Relaxed structures: Ga3N2P

In Ga3N2P, one Ga atom in 24 (next to 3 N and 1 P) was replaced by Mn or In. All runs used one cell of 48 atoms, in which the atoms and the lattice relaxed.

Ga3N2P (R3), relaxed in HSE06:
{"group": "R3", "cell": {"a": 5.904, "c": 16.774}, "sites": [["Ga", "3a", 0, 0, 0.001], ["Ga", "3a", 0, 0, 0.3275], ["Ga", "3a", 0, 0, 0.6484], ["Ga", "9b", 0.0429, 0.6782, 0.8412], ["N", "3a", 0, 0, 0.1256], ["N", "9b", 0.0119, 0.6765, 0.9583], ["P", "3a", 0, 0, 0.4637], ["P", "3a", 0, 0, 0.7854]]}

Ga3N2P (R3), relaxed in r2SCAN+rVV10:
{"group": "R3", "cell": {"a": 5.886, "c": 16.733}, "sites": [["Ga", "3a", 0, 0, 0.0011], ["Ga", "3a", 0, 0, 0.3278], ["Ga", "3a", 0, 0, 0.6486], ["Ga", "9b", 0.0426, 0.6783, 0.8411], ["N", "3a", 0, 0, 0.1253], ["N", "9b", 0.0121, 0.6768, 0.9583], ["P", "3a", 0, 0, 0.4638], ["P", "3a", 0, 0, 0.7854]]}

Mn substituting for Ga (next to 3 N and 1 P) in Ga3N2P (R3), 1 in 24, spin-polarized, relaxed in HSE06:
{"group": "R3", "cell": {"a": 11.854, "c": 16.625}, "sites": [["Ga", "3a", 0, 0, 0.0002], ["Ga", "3a", 0, 0, 0.3307], ["Ga", "9b", 0.001, 0.502, 0.6475], ["Ga", "9b", 0.0016, 0.4992, 0.0016], ["Ga", "9b", 0.0061, 0.15, 0.176], ["Ga", "9b", 0.0061, 0.6509, 0.1747], ["Ga", "9b", 0.0152, 0.1931, 0.5097], ["Ga", "9b", 0.1671, 0.3375, 0.6606], ["Ga", "9b", 0.1737, 0.4867, 0.5047], ["Mn", "3a", 0, 0, 0.6335], ["N", "3a", 0, 0, 0.126], ["N", "9b", 0.0009, 0.1841, 0.6266], ["N", "9b", 0.0015, 0.6736, 0.6257], ["N", "9b", 0.0035, 0.1625, 0.2941], ["N", "9b", 0.1634, 0.004, 0.9564], ["N", "9b", 0.1666, 0.8331, 0.4593], ["P", "3a", 0, 0, 0.472], ["P", "3a", 0, 0, 0.7755], ["P", "9b", 0.0012, 0.5008, 0.7858], ["P", "9b", 0.1673, 0.8321, 0.7979]]}

Mn substituting for Ga (next to 3 N and 1 P) in Ga3N2P (R3), 1 in 24, spin-polarized, relaxed in PBEsol:
{"group": "R3", "cell": {"a": 11.817, "c": 16.582}, "sites": [["Ga", "3a", 0, 0, 0.0007], ["Ga", "3a", 0, 0, 0.3315], ["Ga", "9b", 0.0007, 0.4994, 0.002], ["Ga", "9b", 0.0011, 0.5016, 0.6469], ["Ga", "9b", 0.0064, 0.6513, 0.1748], ["Ga", "9b", 0.0069, 0.1506, 0.1762], ["Ga", "9b", 0.0155, 0.1936, 0.5101], ["Ga", "9b", 0.1671, 0.337, 0.6611], ["Ga", "9b", 0.1762, 0.4889, 0.5042], ["Mn", "3a", 0, 0, 0.6317], ["N", "3a", 0, 0, 0.1256], ["N", "9b", 0.0008, 0.1816, 0.6272], ["N", "9b", 0.0013, 0.6736, 0.626], ["N", "9b", 0.0042, 0.1632, 0.2945], ["N", "9b", 0.1634, 0.0046, 0.9563], ["N", "9b", 0.1667, 0.8327, 0.459], ["P", "3a", 0, 0, 0.4729], ["P", "3a", 0, 0, 0.7708], ["P", "9b", 0.0007, 0.5004, 0.7853], ["P", "9b", 0.1674, 0.335, 0.7986]]}

Mn substituting for Ga (next to 3 N and 1 P) in Ga3N2P (R3), 1 in 24, spin-polarized, relaxed in r2SCAN:
{"group": "R3", "cell": {"a": 11.845, "c": 16.615}, "sites": [["Ga", "3a", 0, 0, 0.0003], ["Ga", "3a", 0, 0, 0.331], ["Ga", "9b", 0.0011, 0.5019, 0.6481], ["Ga", "9b", 0.0013, 0.4993, 0.0017], ["Ga", "9b", 0.0057, 0.651, 0.1746], ["Ga", "9b", 0.0059, 0.1502, 0.176], ["Ga", "9b", 0.0153, 0.1929, 0.5096], ["Ga", "9b", 0.1671, 0.3374, 0.6608], ["Ga", "9b", 0.1743, 0.4877, 0.5045], ["Mn", "3a", 0, 0, 0.6335], ["N", "3a", 0, 0, 0.1259], ["N", "9b", 0.0009, 0.1837, 0.6265], ["N", "9b", 0.0015, 0.6736, 0.6257], ["N", "9b", 0.0036, 0.1626, 0.2942], ["N", "9b", 0.1634, 0.0042, 0.9563], ["N", "9b", 0.1667, 0.8329, 0.4592], ["P", "3a", 0, 0, 0.4722], ["P", "3a", 0, 0, 0.7744], ["P", "9b", 0.0011, 0.5007, 0.7861], ["P", "9b", 0.1674, 0.8323, 0.7978]]}

Mn substituting for Ga (next to 3 N and 1 P) in Ga3N2P (R3), 1 in 24, spin-polarized, relaxed in r2SCAN+rVV10:
{"group": "R3", "cell": {"a": 11.813, "c": 16.578}, "sites": [["Ga", "3a", 0, 0, 0.0005], ["Ga", "3a", 0, 0, 0.3312], ["Ga", "9b", 0.001, 0.5018, 0.6477], ["Ga", "9b", 0.0013, 0.4994, 0.0018], ["Ga", "9b", 0.006, 0.6511, 0.1746], ["Ga", "9b", 0.0062, 0.1503, 0.176], ["Ga", "9b", 0.0153, 0.1931, 0.5097], ["Ga", "9b", 0.1672, 0.3374, 0.6609], ["Ga", "9b", 0.1747, 0.4879, 0.5045], ["Mn", "3a", 0, 0, 0.6332], ["N", "3a", 0, 0, 0.1257], ["N", "9b", 0.0008, 0.1835, 0.6267], ["N", "9b", 0.0014, 0.6736, 0.6258], ["N", "9b", 0.0038, 0.1628, 0.2943], ["N", "9b", 0.1634, 0.0043, 0.9564], ["N", "9b", 0.1666, 0.8329, 0.459], ["P", "3a", 0, 0, 0.4723], ["P", "3a", 0, 0, 0.7739], ["P", "9b", 0.0011, 0.5007, 0.7857], ["P", "9b", 0.1674, 0.8324, 0.798]]}

In substituting for Ga (next to 3 N and 1 P) in Ga3N2P (R3), 1 in 24, relaxed in HSE06:
{"group": "R3", "cell": {"a": 11.866, "c": 16.789}, "sites": [["Ga", "3a", 0, 0, 0.0006], ["Ga", "3a", 0, 0, 0.3287], ["Ga", "9b", 0.0005, 0.5018, 0.6483], ["Ga", "9b", 0.0032, 0.4998, 0.0004], ["Ga", "9b", 0.005, 0.1499, 0.175], ["Ga", "9b", 0.0057, 0.6501, 0.1744], ["Ga", "9b", 0.0147, 0.1915, 0.5065], ["Ga", "9b", 0.167, 0.3375, 0.661], ["Ga", "9b", 0.171, 0.4835, 0.5084], ["In", "3a", 0, 0, 0.645], ["N", "3a", 0, 0, 0.1259], ["N", "9b", 0.0009, 0.1864, 0.6232], ["N", "9b", 0.0018, 0.6739, 0.6249], ["N", "9b", 0.0029, 0.1627, 0.2923], ["N", "9b", 0.1653, 0.0038, 0.9587], ["N", "9b", 0.1667, 0.3339, 0.4583], ["P", "3a", 0, 0, 0.467], ["P", "3a", 0, 0, 0.7902], ["P", "9b", 0.0019, 0.5021, 0.7853], ["P", "9b", 0.1665, 0.8329, 0.7974]]}

In substituting for Ga (next to 3 N and 1 P) in Ga3N2P (R3), 1 in 24, relaxed in PBEsol:
{"group": "R3", "cell": {"a": 11.845, "c": 16.765}, "sites": [["Ga", "3a", 0, 0, 0.0008], ["Ga", "3a", 0, 0, 0.3292], ["Ga", "9b", 0.0004, 0.5017, 0.6478], ["Ga", "9b", 0.0033, 0.5, 0.0006], ["Ga", "9b", 0.0053, 0.1501, 0.1749], ["Ga", "9b", 0.0062, 0.6503, 0.1744], ["Ga", "9b", 0.0144, 0.1917, 0.5064], ["Ga", "9b", 0.1671, 0.3376, 0.6616], ["Ga", "9b", 0.1715, 0.4835, 0.5084], ["In", "3a", 0, 0, 0.6444], ["N", "3a", 0, 0, 0.1254], ["N", "9b", 0.0009, 0.1871, 0.6233], ["N", "9b", 0.0017, 0.6742, 0.6251], ["N", "9b", 0.0031, 0.1627, 0.2925], ["N", "9b", 0.1652, 0.004, 0.9589], ["N", "9b", 0.1668, 0.3338, 0.4578], ["P", "3a", 0, 0, 0.4675], ["P", "3a", 0, 0, 0.7898], ["P", "9b", 0.0021, 0.5022, 0.7847], ["P", "9b", 0.1664, 0.8329, 0.798]]}

In substituting for Ga (next to 3 N and 1 P) in Ga3N2P (R3), 1 in 24, relaxed in r2SCAN:
{"group": "R3", "cell": {"a": 11.863, "c": 16.784}, "sites": [["Ga", "3a", 0, 0, 0.0006], ["Ga", "3a", 0, 0, 0.329], ["Ga", "9b", 0.0005, 0.5019, 0.6489], ["Ga", "9b", 0.0033, 0.4998, 0.0004], ["Ga", "9b", 0.0047, 0.15, 0.1748], ["Ga", "9b", 0.0054, 0.6502, 0.1743], ["Ga", "9b", 0.0146, 0.1914, 0.5063], ["Ga", "9b", 0.167, 0.3377, 0.6612], ["Ga", "9b", 0.1709, 0.4837, 0.5082], ["In", "3a", 0, 0, 0.6449], ["N", "3a", 0, 0, 0.1259], ["N", "9b", 0.001, 0.1872, 0.6231], ["N", "9b", 0.0019, 0.674, 0.6248], ["N", "9b", 0.0028, 0.1626, 0.2923], ["N", "9b", 0.1652, 0.0037, 0.9587], ["N", "9b", 0.1668, 0.3339, 0.4582], ["P", "3a", 0, 0, 0.4671], ["P", "3a", 0, 0, 0.7904], ["P", "9b", 0.002, 0.5021, 0.7856], ["P", "9b", 0.1666, 0.833, 0.7973]]}

In substituting for Ga (next to 3 N and 1 P) in Ga3N2P (R3), 1 in 24, relaxed in r2SCAN+rVV10:
{"group": "R3", "cell": {"a": 11.831, "c": 16.745}, "sites": [["Ga", "3a", 0, 0, 0.0008], ["Ga", "3a", 0, 0, 0.3291], ["Ga", "9b", 0.0005, 0.5018, 0.6485], ["Ga", "9b", 0.0033, 0.4999, 0.0006], ["Ga", "9b", 0.005, 0.1501, 0.1749], ["Ga", "9b", 0.0057, 0.6503, 0.1743], ["Ga", "9b", 0.0146, 0.1916, 0.5064], ["Ga", "9b", 0.1671, 0.3378, 0.6613], ["Ga", "9b", 0.1712, 0.4837, 0.5083], ["In", "3a", 0, 0, 0.6444], ["N", "3a", 0, 0, 0.1256], ["N", "9b", 0.0009, 0.1874, 0.6232], ["N", "9b", 0.0018, 0.6741, 0.6249], ["N", "9b", 0.003, 0.1626, 0.2924], ["N", "9b", 0.1651, 0.0038, 0.9588], ["N", "9b", 0.1668, 0.3339, 0.4579], ["P", "3a", 0, 0, 0.4673], ["P", "3a", 0, 0, 0.79], ["P", "9b", 0.002, 0.5022, 0.7852], ["P", "9b", 0.1665, 0.833, 0.7975]]}
